Relaxed structures: Ni8GeSi3

The amount of Au in Ni8GeSi3 was varied, by putting it in place of one Ni atom (site 7 of 8) in cells of 24 and 12 atoms. In each cell the atoms and the lattice relaxed.

Ni8GeSi3 (Pm), relaxed in PBE (VASP):
{"group": "Pm", "cell": {"a": 5.078, "b": 3.751, "c": 7.122, "beta": 90.3}, "sites": [["Ge", "1a", 0.7858, 0, 0.885], ["Ni", "1a", 0.3233, 0, 0.9425], ["Ni", "1a", 0.4595, 0, 0.2983], ["Ni", "1a", 0.8343, 0, 0.5551], ["Ni", "1a", 0.9616, 0, 0.2081], ["Ni", "1b", 0.051, 0.5, 0.7922], ["Ni", "1b", 0.1698, 0.5, 0.4382], ["Ni", "1b", 0.5402, 0.5, 0.6975], ["Ni", "1b", 0.6613, 0.5, 0.0668], ["Si", "1a", 0.2856, 0, 0.6144], ["Si", "1b", 0.2116, 0.5, 0.1157], ["Si", "1b", 0.716, 0.5, 0.3861]]}

Au substituting for Ni (site 7 of 8) in Ni8GeSi3 (Pm), 6.25% Au, relaxed in PBE (VASP):
24
Lattice="-5.1056 3.8041 -0.0339 5.1056 3.8041 0.0339 -0.0481 -3.8041 -7.2086" pbc="T T T"
Ni -1.792 -1.87 -6.751
Ni -1.792 1.87 -6.751
Si 1.037 -1.897 -6.363
Si 1.037 1.897 -6.363
Ni -0.223 0 -5.829
Ni -0.211 3.804 -5.656
Ni -2.784 0 -5.093
Ni 2.28 0 -5.121
Si 3.582 1.827 -4.47
Si -1.524 1.977 -4.504
Ni -4.213 1.87 -4.064
Ni 0.893 1.934 -4.03
Au -0.77 0 -3.219
Ni -0.956 3.804 -3.235
Si 1.687 0 -2.792
Si 1.323 3.804 -2.726
Ni -2.39 1.856 -2.17
Ni 2.715 1.948 -2.136
Ni 0.235 1.942 -1.431
Ni 0.235 5.666 -1.431
Ge -1.157 3.804 -0.865
Ge 4.051 3.804 -0.639
Ni -3.525 3.804 -0.439
Ni 1.685 3.804 -0.424

Au substituting for Ni (site 7 of 8) in Ni8GeSi3 (Pm), 12.5% Au, relaxed in PBE (VASP):
12
Lattice="0 -3.7939 0 -5.193 0 -0.1479 -0.2177 0 -7.3613" pbc="T T T"
Ni -2.01 -1.897 -6.944
Si -4.297 -1.897 -6.579
Ni -0.403 0 -5.969
Ni -3.051 0 -5.382
Si -1.828 -1.897 -4.703
Ni -4.215 -1.897 -4.149
Au -0.884 0 -3.4
Si -3.684 0 -2.85
Ni -2.453 -1.897 -2.216
Ni -4.955 -1.897 -1.522
Ge -1.154 0 -0.804
Ni -3.53 0 -0.536
